HfPtAgCu (I-4m2)

HfPtAgCu was built from HfPtPdCu (I-4m2) by replacing Pd by Ag.

We optimised the atoms and lattice with plane-wave PBEsol in our DFT code, keeping the symmetry. For comparison we relaxed it with the machine-learned potential PET-MAD-S 1.6.

Computing times, on virtual CPUs of a shared AMD EPYC server
Method | k-points | One run
PBEsol (our DFT code) | 13×13×13 | 73 s on 1 CPU
r2SCAN (our DFT code) | 13×13×13 | 1.8 min on 1 CPU
MVS (VASP) | 13×13×13 | not given
HSE06 (our DFT code) | 11×11×11 | 46 s on 12 CPUs
PET-MAD-S 1.6 | n/a | under 1 s on 1 CPU
One run is the wall time to compute the 4-atom cell from scratch, at fixed geometry with those k-points, plus any analysis of its bands, orbitals and charges, which differs between methods.

The plasma energy is the unscreened one, from the bands' slopes on the Fermi surface, which was sampled on a fine grid of its own, and not on the k-mesh. It is not the plasmon's energy, which is shifted by transitions between bands. Among metals that have been measured, Drude fits to optical data mostly come within 10% of such values for simple and noble metals. They are up to about 40% lower for transition metals and their compounds, and lower still for strongly correlated ones. The mean over directions is a root mean square, and can be far from the value in any one direction: here the values in the basal plane and along c differ by a factor of up to 1.6. Spin-orbit coupling can matter with Hf and Pt: in tests on metals with 5d elements, it lowered the plasma energy by 5% typically and 17% at most. The resistivity is only the part that phonons cause in a perfect, ordered crystal, by the Boltzmann equation with harmonic phonons and no thermal expansion. In tests, half of 74 compounds measured 1.1 to 2 times r2SCAN's value, or 1.2 to 2.1 times PBEsol's, in part from their defects. A quarter measured more, carbides often several times as much, and a few about a third less than was computed. Spin-orbit coupling is left out, and can matter with Hf or Pt: in tests with Ta, W, Re, Ir and Pt, leaving it out put the resistivity 4 to 36% low. The mean over directions is the inverse of the mean conductivity, and is near a polycrystal's value.

The crystal is tetragonal (I-4m2). Its primitive cell in extended XYZ format, in Å:
4
Lattice="-1.9954 1.9954 3.9419 1.9954 -1.9954 3.9419 1.9954 1.9954 -3.9419" pbc="T T T"
Cu 0 0 3.942
Ag 1.995 0 1.971
Hf 0 0 0
Pt 0 1.995 1.971

At 0 K, PBEsol finds no imaginary vibration in a supercell of 500 atoms.

Property | PBEsol | PET-MAD-S 1.6
Formation energy (eV/atom) | −0.418 | −0.444
Volume per atom (Å³) | 15.69 | 15.86
Resistivity from phonons at 300 K (mean over directions), in μΩ cm | 30.1 | n/a
Drude plasma energy (mean over directions), in eV | 3.26 | n/a

It has no band gap in PBEsol. It has none in HSE06 either.